Relaxed structures: Sb4MnSe8

Biaxial strain was applied to Sb4MnSe8 in the (0001) plane. Positive strain is tensile. Indices refer to the conventional cell of the ordered crystal (R-3m). The atoms and the rest of the lattice relaxed, so that the only stress is the imposed one.

Sb4MnSe8 (R-3m), +0.8% biaxial strain in the (0001) plane, spin-polarized, relaxed in PBEsol (VASP):
{"group": "R-3m", "cell": {"a": 7.846, "c": 18.379}, "sites": [["Mn", "3a", 0, 0, 0], ["Sb", "3b", 0, 0, 0.5], ["Sb", "9d", 0, 0.5, 0.5], ["Se", "6c", 0, 0, 0.2575], ["Se", "18h", 0.0088, 0.5044, 0.7406]]}

Sb4MnSe8 (R-3m), +0.8% biaxial strain in the (0001) plane, spin-polarized, relaxed in r2SCAN (VASP):
{"group": "R-3m", "cell": {"a": 7.94, "c": 18.981}, "sites": [["Mn", "3a", 0, 0, 0], ["Sb", "3b", 0, 0, 0.5], ["Sb", "9d", 0, 0.5, 0.5], ["Se", "6c", 0, 0, 0.2535], ["Se", "18h", 0.0069, 0.5034, 0.7446]]}

Sb4MnSe8 (R-3m), +1.6% biaxial strain in the (0001) plane, spin-polarized, relaxed in PBEsol (VASP):
{"group": "R-3m", "cell": {"a": 7.908, "c": 18.243}, "sites": [["Mn", "3a", 0, 0, 0], ["Sb", "3b", 0, 0, 0.5], ["Sb", "9d", 0, 0.5, 0.5], ["Se", "6c", 0, 0, 0.2575], ["Se", "18h", 0.0096, 0.5048, 0.7407]]}

Sb4MnSe8 (R-3m), +1.6% biaxial strain in the (0001) plane, spin-polarized, relaxed in r2SCAN (VASP):
{"group": "R-3m", "cell": {"a": 8.003, "c": 18.85}, "sites": [["Mn", "3a", 0, 0, 0], ["Sb", "3b", 0, 0, 0.5], ["Sb", "9d", 0, 0.5, 0.5], ["Se", "6c", 0, 0, 0.2533], ["Se", "18h", 0.0078, 0.5039, 0.7447]]}

Sb4MnSe8 (R-3m), +2.4% biaxial strain in the (0001) plane, spin-polarized, relaxed in PBEsol (VASP):
{"group": "R-3m", "cell": {"a": 7.97, "c": 18.108}, "sites": [["Mn", "3a", 0, 0, 0], ["Sb", "3b", 0, 0, 0.5], ["Sb", "9d", 0, 0.5, 0.5], ["Se", "6c", 0, 0, 0.2574], ["Se", "18h", 0.0104, 0.5052, 0.7408]]}

Sb4MnSe8 (R-3m), +2.4% biaxial strain in the (0001) plane, spin-polarized, relaxed in r2SCAN (VASP):
{"group": "R-3m", "cell": {"a": 8.066, "c": 18.722}, "sites": [["Mn", "3a", 0, 0, 0], ["Sb", "3b", 0, 0, 0.5], ["Sb", "9d", 0, 0.5, 0.5], ["Se", "6c", 0, 0, 0.2532], ["Se", "18h", 0.0087, 0.5043, 0.7448]]}

Sb4MnSe8 (R-3m), +2.4% biaxial strain in the (0001) plane, other dimensions held, spin-polarized, relaxed in PBEsol (VASP):
{"group": "R-3m", "cell": {"a": 7.97, "c": 18.506}, "sites": [["Mn", "3a", 0, 0, 0], ["Sb", "3b", 0, 0, 0.5], ["Sb", "9d", 0, 0.5, 0.5], ["Se", "6c", 0, 0, 0.2555], ["Se", "18h", 0.0115, 0.5058, 0.7421]]}

Sb4MnSe8 (R-3m), +2.4% biaxial strain in the (0001) plane, other dimensions held, spin-polarized, relaxed in r2SCAN (VASP):
{"group": "R-3m", "cell": {"a": 8.066, "c": 19.115}, "sites": [["Mn", "3a", 0, 0, 0], ["Sb", "3b", 0, 0, 0.5], ["Sb", "9d", 0, 0.5, 0.5], ["Se", "6c", 0, 0, 0.2515], ["Se", "18h", 0.0096, 0.5048, 0.7461]]}
